Relaxed structures: TiSiN2O

Biaxial strain was applied to TiSiN2O in the (001) plane. Positive strain is tensile. Indices refer to the conventional cell of the ordered crystal (Cc). The atoms and the rest of the lattice relaxed, so that the only stress is the imposed one.

TiSiN2O (Cc), -1.2% biaxial strain in the (001) plane, relaxed in PBEsol:
{"group": "Cc", "cell": {"a": 9.428, "b": 5.736, "c": 5.132, "beta": 90.23}, "sites": [["N", "4a", 0.2244, 0.128, 0.865], ["N", "4a", 0.283, 0.398, 0.4111], ["O", "4a", 0.4911, 0.289, 0.7738], ["Si", "4a", 0.3237, 0.3532, 0.7351], ["Ti", "4a", 0.1778, 0.1648, 0.2224]]}

TiSiN2O (Cc), +1.2% biaxial strain in the (001) plane, relaxed in PBEsol:
{"group": "Cc", "cell": {"a": 9.657, "b": 5.876, "c": 5.032, "beta": 90.09}, "sites": [["N", "4a", 0.2281, 0.1316, 0.6329], ["N", "4a", 0.2809, 0.3948, 0.0952], ["O", "4a", 0.4903, 0.306, 0.7283], ["Si", "4a", 0.3243, 0.3568, 0.7649], ["Ti", "4a", 0.1764, 0.1595, 0.2713]]}

TiSiN2O (Cc), +2.4% biaxial strain in the (001) plane, relaxed in PBEsol:
{"group": "Cc", "cell": {"a": 9.772, "b": 5.946, "c": 4.973, "beta": 90.31}, "sites": [["N", "4a", 0.2191, 0.1064, 0.4012], ["N", "4a", 0.2713, 0.3666, 0.8672], ["O", "4a", 0.01, 0.1894, 0.7716], ["Si", "4a", 0.1751, 0.1424, 0.7352], ["Ti", "4a", 0.3245, 0.3418, 0.2321]]}

TiSiN2O (Cc), +2.4% biaxial strain in the (001) plane, other dimensions held, relaxed in PBEsol:
{"group": "Cc", "cell": {"a": 9.772, "b": 5.946, "c": 5.086, "beta": 90.1}, "sites": [["N", "4a", 0.2224, 0.1051, 0.0932], ["N", "4a", 0.2683, 0.3682, 0.6292], ["O", "4a", 0.0096, 0.1814, 0.7353], ["Si", "4a", 0.1764, 0.1404, 0.7642], ["Ti", "4a", 0.3232, 0.3434, 0.2709]]}
